Crystal record: Tl2InBiF6 (Fm-3m)

Tl2InBiF6 was built from Tl2InGaF6 (Fm-3m) by replacing Ga by Bi.

GPAW relaxed the cell in PBEsol, with GPAW's PBE PAW data sets, plane waves to 600 eV, Gaussian smearing of 0.1 eV. That geometry also served for the hybrid PBE0@PBE (GPAW) and rSCAN (GPAW). A copy was also relaxed with the machine-learned potential PET-OMat-S.

Computing times, on virtual CPUs of a shared server
Method | k-points | One run
PBEsol (GPAW) | 6×6×6 | 2.5 min on 2 CPUs
rSCAN (GPAW) | 6×6×6 | 3.4 min on 4 CPUs
PBE0@PBE (GPAW) | 4×4×4 | 4.3 min on 6 CPUs
PET-OMat-S | n/a | under 1 s on 1 CPU
One run is the wall time to compute the 10-atom cell from scratch, at fixed geometry with those k-points, plus any analysis of its bands, orbitals and charges, which differs between methods.

A machine-learned potential finds that this structure, once disturbed, distorts and gains at least 57 meV per atom. Spin-orbit coupling is left out of the properties listed below, though the crystal holds Bi and Tl.

The crystal is cubic (Fm-3m). Its primitive cell in extended XYZ format, in Å:
10
Lattice="0 4.6952 4.6952 4.6952 0 4.6952 4.6952 4.6952 0" pbc="T T T"
F 6.95 4.695 4.695
F 4.695 2.44 4.695
F 4.695 6.95 4.695
F 4.695 4.695 6.95
F 4.695 4.695 2.44
F 2.44 4.695 4.695
Bi 4.695 4.695 4.695
In 0 0 0
Tl 2.348 2.348 2.348
Tl 7.043 7.043 7.043

In has 6 F at 2.44 Å; Bi has 6 F at 2.25 Å.

Property | Method and value
Band gap (eV) | PBEsol gives 0.27, PBE0@PBE gives 1.41, rSCAN gives 0.36
Formation energy (eV/atom) | PBEsol gives −1.854
Volume per atom (Å³) | PBEsol gives 20.70, PET-OMat-S gives 22.68

At 0 K, PET-OMat-S finds it unstable, with imaginary vibration at the zone centre (down to 95i cm⁻¹).